MoCr3Si4 (R3)

The starting structure is that of CrSi (P2_13), with 1/4 of the Cr replaced by Mo in one ordered arrangement.

How was it computed?
Structure relaxed by PBEsol in the program VASP. Relaxed separately: the machine-learned potential MACE-MPA-0 and r2SCAN (VASP).

Computing times, on virtual CPUs of a shared server
Method | k-points | One run
PBEsol (VASP) | 9×9×9 | 46 s on 8 CPUs
r2SCAN (VASP) | 9×9×9 | 4 min on 2 CPUs
MACE-MPA-0 | n/a | under 1 s on 1 CPU
One run is the wall time to compute the 8-atom cell from scratch, at fixed geometry with those k-points, plus any analysis of its bands, orbitals and charges, which differs between methods.

The density of states is a broadened average over interpolated bands, and can be 20% or more from the value at the Fermi level itself. The properties listed below are for a state with no moment on Cr.

Where are the atoms?
The crystal is trigonal, R3 (No. 146, hexagonal axes), with a = 6.529 Å, c = 8.080 Å. Its sites are Si 9b (0.0280, 0.2599, 0.111), 3a (0, 0, 0.663); Cr 9b (0.6475, 0.0706, 0.212); Mo 3a (0, 0, 0.366).

What does the calculation predict?
Formation energy (eV/atom): PBEsol gives −0.354, MACE-MPA-0 gives −0.315, r2SCAN gives −0.128
Volume per atom (Å³): PBEsol gives 12.43, MACE-MPA-0 gives 13.22, r2SCAN gives 12.53
Bulk modulus (GPa): MACE-MPA-0 gives 184
Density of states at E_F (states/eV per atom): PBEsol gives 0.98, r2SCAN gives 0.88

It has no band gap in PBEsol, and the states at the Fermi level are mainly Cr d.

What is known of its stability?
At 0 K, MACE-MPA-0 finds no imaginary vibration in a supercell of 64 atoms.